HfZrNb2Ge2 (I4mm)

HfZrNb2Ge2 was derived from HfTiNb2Ge2 (I4mm) by replacing Ti by Zr.

r2SCAN: meta-GGA DFT (our DFT code), gave the structure
PBEsol: plane-wave DFT (our DFT code), relaxed for itself
PET-MAD-S 1.6: machine-learned potential, relaxed for itself

Computing times, on virtual CPUs of a shared AMD EPYC server
Method | k-points | One run
r2SCAN (our DFT code) | 10×10×10 | 89 s on 1 CPU
PBEsol (our DFT code) | 10×10×10 | 60 s on 1 CPU
OFR2 (VASP) | 10×10×10 | not given
r2SCAN+SOC (our DFT code) | 10×10×10 | 1.7 min on 2 CPUs
PET-MAD-S 1.6 | n/a | under 1 s on 1 CPU
One run is the wall time to compute the 6-atom cell from scratch, at fixed geometry with those k-points, plus any analysis of its bands, orbitals and charges, which differs between methods.

The density of states is a broadened average over interpolated bands, and can be 20% or more from the value at the Fermi level itself.

data_HfZrNb2Ge2
_symmetry_space_group_name_H-M 'I4mm'
_symmetry_Int_Tables_number 107
_cell_length_a 3.855
_cell_length_b 3.855
_cell_length_c 14.869
_cell_angle_alpha 90
_cell_angle_beta 90
_cell_angle_gamma 90
loop_
_atom_site_label
_atom_site_fract_x
_atom_site_fract_y
_atom_site_fract_z
Zr1 0 0 0.6455
Ge1 0 0 0.4583
Ge2 0 0 0.187
Nb1 0 0.5 0.3231
Hf1 0 0 0.9993

At 0 K, r2SCAN finds no imaginary vibration at the zone centre, though PET-MAD-S 1.6 finds it unstable, with imaginary vibration in a supercell of 24 atoms (down to 70i cm⁻¹).

Property | r2SCAN | PBEsol | PET-MAD-S 1.6
Formation energy (eV/atom) | −0.736 | −0.723 | −0.718
Volume per atom (Å³) | 18.42 | 17.96 | 18.49
Bulk modulus (GPa) | n/a | 160 | 133
Density of states at E_F (states/eV per atom) | 0.45 | 0.47 | n/a
Shear modulus (GPa) | n/a | 65 | 44
Highest phonon at Γ (cm⁻¹) | 288 | 290 | 261

It has no band gap in r2SCAN.